Relaxed structures: MoPt

The amount of Au in MoPt was varied, by putting it in place of one Pt atom in cells of 32, 16 and 8 atoms. In each cell the atoms and the lattice relaxed.

Au substituting for Pt in MoPt (Pmma), 6.25% Au, relaxed in PBEsol (VASP):
{"group": "Imm2", "cell": {"a": 8.923, "b": 10.889, "c": 9.837}, "sites": [["Au", "2b", 0, 0.5, 0.7936], ["Mo", "4d", 0, 0.1249, 0.0428], ["Mo", "4d", 0, 0.1259, 0.5436], ["Mo", "4d", 0, 0.3744, 0.5421], ["Mo", "4d", 0, 0.3744, 0.0449], ["Mo", "8e", 0.2478, 0.126, 0.2057], ["Mo", "8e", 0.2499, 0.3749, 0.2071], ["Pt", "2a", 0, 0, 0.2933], ["Pt", "2a", 0, 0, 0.7929], ["Pt", "2b", 0, 0.5, 0.2932], ["Pt", "4c", 0.248, 0, 0.4576], ["Pt", "4c", 0.2498, 0.5, 0.457], ["Pt", "4d", 0, 0.2472, 0.7929], ["Pt", "4d", 0, 0.2504, 0.2935], ["Pt", "8e", 0.2496, 0.2508, 0.9567]]}

Au substituting for Pt in MoPt (Pmma), 12.5% Au, relaxed in PBEsol (VASP):
{"group": "Fmm2", "cell": {"a": 8.934, "b": 10.913, "c": 9.844}, "sites": [["Au", "4a", 0, 0, 0.6685], ["Mo", "8c", 0, 0.1255, 0.4172], ["Mo", "8c", 0, 0.1261, 0.9196], ["Mo", "16e", 0.2477, 0.1263, 0.0811], ["Pt", "4a", 0, 0, 0.1683], ["Pt", "8b", 0.25, 0.25, 0.3316], ["Pt", "8c", 0, 0.2475, 0.1685], ["Pt", "8d", 0.2481, 0, 0.3326]]}

Au substituting for Pt in MoPt (Pmma), 25% Au, relaxed in PBEsol (VASP):
8
Lattice="-4.4811 2.7341 0 4.4811 2.7341 0 0 2.7341 -4.9341" pbc="T T T"
Mo -3.361 5.483 -4.135
Mo 1.12 5.453 -4.135
Pt -1.155 4.101 -3.278
Pt 3.396 4.101 -3.278
Pt -3.361 4.101 -1.668
Au 1.12 4.101 -1.673
Mo -1.12 2.734 -0.784
Mo 3.361 2.734 -0.784

Au substituting for Pt in MoPt (Pmma), 25% Au, relaxed in r2SCAN (VASP):
8
Lattice="-4.5064 2.7512 0 4.5064 2.7512 0 0 2.7512 -4.9755" pbc="T T T"
Mo -3.38 5.517 -4.179
Mo 1.127 5.488 -4.179
Pt -1.161 4.127 -3.3
Pt 3.414 4.127 -3.3
Pt -3.38 4.127 -1.686
Au 1.127 4.127 -1.695
Mo -1.127 2.751 -0.782
Mo 3.38 2.751 -0.782

Au substituting for Pt in MoPt (Pmma), 25% Au, relaxed in PBE (CP2K):
8
Lattice="-4.5382 2.7691 0 4.5382 2.7691 0 0 2.7691 -5.0057" pbc="T T T"
Mo 1.135 5.522 -4.201
Mo -3.404 5.554 -4.201
Pt -1.17 4.154 -3.323
Pt 3.439 4.154 -3.323
Pt -3.404 4.154 -1.693
Au 1.135 4.154 -1.701
Mo -1.135 2.769 -0.791
Mo 3.404 2.769 -0.791
